W2PdPt5 (C222)

W2PdPt5 was modelled from WPd3 (I4/mmm) by replacing 83.3% of the Pd by Pt in an ordered pattern.

How was it computed?
We optimised the atoms and lattice with plane-wave r2SCAN in VASP, keeping the symmetry. We then ran the hybrid HSE06 (VASP) on the result. For comparison we relaxed it with the machine-learned potential MACE-MPA-0 and SOGGA (VASP).

Computing times, on virtual CPUs of a shared AMD EPYC server
Method | k-points | One run
r2SCAN (VASP) | 8×8×6 | not given
r2SCAN (GPAW) | 8×8×6 | 6.2 min on 8 CPUs
SOGGA (VASP) | 8×8×6 | not given
HSE06 (VASP) | 6×6×6 | not given
MACE-MPA-0 | n/a | under 1 s on 1 CPU
One run is the wall time to compute the 8-atom cell from scratch, at fixed geometry with those k-points, plus any analysis of its bands, orbitals and charges, which differs between methods. HSE06 (VASP) takes its exact exchange from every second k-point along each axis.

HSE06 tends to make a metal's bands too wide and its moments too large, so a GGA is often nearer to measurement. SOGGA is a GGA for solids, which keeps the gradient expansion to second order. The density of states is a broadened average over interpolated bands, and can be 20% or more from the value at the Fermi level itself.

What does the calculation predict?
Method | Formation energy (eV/atom) | Volume per atom (Å³) | Bulk modulus (GPa) | Density of states within 0.4 eV of E_F (states/eV per atom)
r2SCAN | −0.219 | 15.18 | n/a | 0.61
HSE06 | n/a | n/a | n/a | 0.43
MACE-MPA-0 | −0.226 | 15.45 | 292 | n/a
SOGGA | −0.257 | 14.77 | n/a | 0.64

It has no band gap in r2SCAN, and the states at the Fermi level are mainly W d and Pt d. It has none in HSE06 either.

What is known of its stability?
At 0 K, MACE-MPA-0 finds no imaginary vibration in a supercell of 64 atoms. Its r2SCAN energy of mixing from WPd3 and WPt3 in the I4/mmm structure is −14 meV/atom.

Where are the atoms?
data_W2PdPt5
_symmetry_space_group_name_H-M 'C222'
_symmetry_Int_Tables_number 21
_cell_length_a 5.491
_cell_length_b 8.052
_cell_length_c 5.495
_cell_angle_alpha 90
_cell_angle_beta 90
_cell_angle_gamma 90
loop_
_atom_site_label
_atom_site_fract_x
_atom_site_fract_y
_atom_site_fract_z
Pt1 0.25 0.25 0.2551
Pt2 0 0 0
Pt3 0 0.5 0.5
Pt4 0 0.5 0
Pd1 0 0 0.5
W1 0.25 0.75 0.2462